Relaxed structures: Ba2BiTaO6

A uniaxial stress strained Ba2BiTaO6 along [001]. Positive strain is tensile. The atoms and the rest of the lattice relaxed, so that the only stress is the imposed one.

Ba2BiTaO6 (I4/m), -1.2% uniaxial strain along [001], relaxed in LDA:
{"group": "I4/m", "cell": {"a": 5.95, "c": 8.481}, "sites": [["Ba", "4d", 0, 0.5, 0.25], ["Bi", "2b", 0, 0, 0.5], ["O", "4e", 0, 0, 0.2315], ["O", "8h", 0.1762, 0.7178, 0], ["Ta", "2a", 0, 0, 0]]}

Ba2BiTaO6 (I4/m), +1.2% uniaxial strain along [001], relaxed in LDA:
{"group": "I4/m", "cell": {"a": 5.907, "c": 8.687}, "sites": [["Ba", "4d", 0, 0.5, 0.25], ["Bi", "2b", 0, 0, 0.5], ["O", "4e", 0, 0, 0.2297], ["O", "8h", 0.1724, 0.7136, 0], ["Ta", "2a", 0, 0, 0]]}

Ba2BiTaO6 (I4/m), +2.4% uniaxial strain along [001], relaxed in LDA (doubtful):
{"group": "I4/m", "cell": {"a": 5.887, "c": 8.79}, "sites": [["Ba", "4d", 0, 0.5, 0.25], ["Bi", "2b", 0, 0, 0.5], ["O", "4e", 0, 0, 0.2286], ["O", "8h", 0.1704, 0.7115, 0], ["Ta", "2a", 0, 0, 0]]}

Ba2BiTaO6 (I4/m), +2.4% uniaxial strain along [001], other dimensions held, relaxed in LDA:
{"group": "I4/m", "cell": {"a": 5.929, "c": 8.79}, "sites": [["Ba", "4d", 0, 0.5, 0.25], ["Bi", "2b", 0, 0, 0.5], ["O", "4e", 0, 0, 0.2286], ["O", "8h", 0.1727, 0.7143, 0], ["Ta", "2a", 0, 0, 0]]}
